Relaxed structures: Al6PAs5

One point defect at a time was put into Al6PAs5: Al vacancy (site 2 of 6); As-on-Al antisite (site 5 of 6); Al interstitial. The perfect cell has 24 atoms. Its lattice was held, and the atoms relaxed.

Al6PAs5 (Pm), relaxed in PBEsol (GPAW):
{"group": "Pm", "cell": {"a": 6.915, "b": 3.998, "c": 9.782, "beta": 90.04}, "sites": [["Al", "1a", 0.001, 0, 0.002], ["Al", "1a", 0.3333, 0, 0.6598], ["Al", "1a", 0.6599, 0, 0.3355], ["Al", "1b", 0.1735, 0.5, 0.3378], ["Al", "1b", 0.499, 0.5, 0.998], ["Al", "1b", 0.8334, 0.5, 0.667], ["As", "1a", 0.0018, 0, 0.7504], ["As", "1a", 0.6652, 0, 0.0836], ["As", "1b", 0.168, 0.5, 0.0867], ["As", "1b", 0.4981, 0.5, 0.7468], ["As", "1b", 0.8337, 0.5, 0.4164], ["P", "1a", 0.3329, 0, 0.4161]]}

A neutral Al vacancy (site 2 of 6) in Al6PAs5 (Pm), 24-atom cell, relaxed in r2SCAN (VASP):
23
Lattice="-6.9074 3.9912 -0.0016 6.9074 3.9912 0.0016 -0.0022 -3.9912 -9.7698" pbc="T T T"
Al -3.501 -1.956 -9.758
Al -0.028 0 -9.756
Al -3.501 1.956 -9.758
Al -0.007 3.991 -9.712
As 2.294 0 -8.981
As -1.196 -1.992 -8.948
As -1.196 1.992 -8.948
As -4.645 0 -8.847
Al 2.35 0 -6.532
Al -1.195 2.025 -6.504
Al 5.713 1.966 -6.502
As -5.757 1.986 -5.742
As 1.15 2.005 -5.741
P -2.312 3.991 -5.713
P -2.072 0 -5.622
Al -2.287 0 -3.282
Al -5.757 1.982 -3.296
Al 1.151 2.009 -3.294
Al -2.311 3.991 -3.33
As -3.453 2.003 -2.467
As 3.454 1.988 -2.465
As -0.02 3.991 -2.451
As 0.023 0 -2.411

A neutral Al vacancy (site 2 of 6) in Al6PAs5 (Pm), 24-atom cell, relaxed in PBEsol (GPAW):
23
Lattice="-6.9154 3.9976 -0.0025 6.9154 3.9976 0.0025 -0.0035 -3.9976 -9.7817" pbc="T T T"
Al -0.036 0 -9.766
Al -3.527 -1.942 -9.746
Al -3.527 1.942 -9.746
Al -0.004 3.998 -9.738
As -1.206 -1.999 -8.956
As 2.287 0 -8.977
As -1.206 1.999 -8.956
As -4.678 0 -8.741
Al 2.33 0 -6.513
Al -1.179 2.024 -6.493
Al 5.736 1.974 -6.491
As -5.702 1.882 -5.811
As 1.213 2.116 -5.808
P -2.319 3.998 -5.725
P -2.124 0 -5.642
Al -2.295 0 -3.285
Al -5.757 1.969 -3.343
Al 1.158 2.029 -3.341
Al -2.318 3.998 -3.34
As 0.042 0 -2.451
As -3.465 2.011 -2.454
As 3.451 1.987 -2.452
As -0.022 3.998 -2.458

A neutral As-on-Al antisite (site 5 of 6) in Al6PAs5 (Pm), 24-atom cell, spin-polarized, relaxed in r2SCAN (VASP):
24
Lattice="-6.9074 3.9912 -0.0016 6.9074 3.9912 0.0016 -0.0022 -3.9912 -9.7698" pbc="T T T"
Al 3.448 -1.996 -9.764
As -4.591 -0.007 -8.952
As 2.317 0.007 -8.951
As -1.136 1.996 -9.03
As -1.156 -1.996 -8.932
Al -4.563 0.006 -6.504
Al 2.344 -0.006 -6.502
As -1.218 1.996 -6.451
Al 5.716 1.996 -6.477
P -2.365 -0.124 -5.661
As -5.757 1.996 -5.707
As 1.238 1.996 -5.68
P -2.365 4.115 -5.661
Al -5.752 1.996 -3.261
Al -2.317 4.013 -3.303
Al 4.591 3.97 -3.301
Al 1.149 1.996 -3.247
As -0.014 0 -2.457
As -3.438 1.996 -2.481
As -0.014 3.991 -2.457
As 3.447 1.996 -2.428
Al 0.015 0.021 -0.003
Al -3.438 1.996 -0.029
Al 0.015 3.97 -0.003

A neutral As-on-Al antisite (site 5 of 6) in Al6PAs5 (Pm), 24-atom cell, spin-polarized, relaxed in PBEsol (GPAW):
24
Lattice="-6.9154 3.9976 -0.0025 6.9154 3.9976 0.0025 -0.0035 -3.9976 -9.7817" pbc="T T T"
Al 0.004 -3.981 -9.777
Al 3.445 -1.999 -9.772
Al 0.004 -0.017 -9.777
As -4.602 -0.01 -8.97
As 2.313 0.01 -8.968
As -1.15 1.999 -8.991
As -1.164 -1.999 -8.946
Al -4.565 0.013 -6.521
Al 2.351 -0.013 -6.519
Al 5.724 1.999 -6.491
As -1.216 1.999 -6.43
P -2.356 -0.106 -5.688
As -5.766 1.999 -5.718
As 1.251 1.999 -5.683
P -2.356 4.104 -5.688
Al -5.762 1.999 -3.266
Al -2.317 4.017 -3.317
Al 4.599 3.978 -3.315
Al 1.15 1.999 -3.239
As -0.018 -0.004 -2.454
As -3.442 1.999 -2.494
As -0.018 4.002 -2.454
As 3.459 1.999 -2.434
Al -3.447 1.999 -0.038

A neutral Al interstitial in Al6PAs5 (Pm), 24-atom cell, relaxed in r2SCAN (VASP):
25
Lattice="-6.9074 3.9912 -0.0016 6.9074 3.9912 0.0016 -0.0022 -3.9912 -9.7698" pbc="T T T"
Al 6.89 0 -9.753
As 2.298 0 -8.953
As -1.187 -2.007 -8.93
As -4.621 0 -8.938
As -1.187 2.007 -8.93
Al 0.08 0 -7.387
Al -4.54 0 -6.488
Al 2.52 0 -6.423
Al -1.244 2.041 -6.417
Al 5.663 1.95 -6.416
P -2.315 0 -5.685
As -5.732 1.999 -5.712
As 1.176 1.992 -5.711
P -2.243 3.991 -5.592
Al -2.331 0 -3.311
Al -5.749 2.037 -3.266
Al 1.159 1.954 -3.265
Al -2.338 3.991 -3.238
As 0.002 3.991 -2.573
As -0.038 0 -2.439
As -3.461 1.988 -2.449
As 3.446 2.003 -2.448
Al -0.043 3.991 -0.183
Al -3.473 2.012 -0.008
Al -3.473 5.97 -0.008

A neutral Al interstitial in Al6PAs5 (Pm), 24-atom cell, relaxed in PBEsol (GPAW):
25
Lattice="-6.9154 3.9976 -0.0025 6.9154 3.9976 0.0025 -0.0035 -3.9976 -9.7817" pbc="T T T"
Al -0.012 3.998 -9.753
As -4.618 0 -8.953
As 2.292 0 -8.962
As -1.181 -2.002 -8.931
As -1.181 2.002 -8.931
Al 0.04 0 -7.374
Al -4.532 0 -6.502
Al 2.516 0 -6.447
Al 5.658 1.91 -6.414
Al -1.257 2.087 -6.416
P -2.284 0 -5.722
As -5.745 2.005 -5.736
As 1.17 1.993 -5.733
P -2.274 3.998 -5.553
Al -2.318 0 -3.34
Al 1.16 1.948 -3.281
Al -5.755 2.049 -3.284
Al -2.35 3.998 -3.198
As 0.008 3.998 -2.6
As -3.466 1.974 -2.454
As 3.45 2.023 -2.451
As -0.038 0 -2.434
Al -0.033 3.998 -0.199
Al -3.473 2.009 -0.006
Al 3.442 1.989 -0.004
